WMoO4 (P2/c)

WMoO4 was modelled from WTiO4 (P2/c; itself made from TiO2 by substitution) by replacing Ti by Mo.

VASP relaxed the cell in PBE, with PBE PAW potentials (O, Mo_sv, W_sv), a 520 eV cutoff, Gaussian smearing of 0.1 eV. A copy was also relaxed with the machine-learned potential MACE-MPA-0.

Computing times, on virtual CPUs of a shared server
Method | k-points | One run
PBE (VASP) | 7×6×7 | 2.3 min on 4 CPUs
MACE-MPA-0 | n/a | under 1 s on 1 CPU
One run is the wall time to compute the 12-atom cell from scratch, at fixed geometry with those k-points, plus any analysis of its bands, orbitals and charges, which differs between methods.

The density of states is a broadened average over interpolated bands, and can be 20% or more from the value at the Fermi level itself.

The crystal is monoclinic (P2/c). Its primitive cell in POSCAR format:
WMoO4
1.0
4.8948 0 -0.0066
0 5.7191 0
-0.0113 0 4.7678
O Mo W
8 2 2
Direct
0.7482 0.6449 0.0996
0.2449 0.8566 0.9013
0.7551 0.8566 0.5987
0.2518 0.6449 0.4004
0.7482 0.3551 0.5996
0.2449 0.1434 0.4013
0.7551 0.1434 0.0987
0.2518 0.3551 0.9004
0.5 0.6059 0.75
0.5 0.3941 0.25
0 0.8882 0.25
0 0.1118 0.75

Property | PBE | MACE-MPA-0
Formation energy (eV/atom) | −1.905 | n/a
Volume per atom (Å³) | 11.12 | 12.44
Bulk modulus (GPa) | n/a | 182
Density of states within 0.4 eV of E_F (states/eV per atom) | 0.36 | n/a

It has no band gap in PBE, and the states at the Fermi level are mainly W d, Mo d and O p.

At 0 K, MACE-MPA-0 finds no imaginary vibration in a supercell of 48 atoms.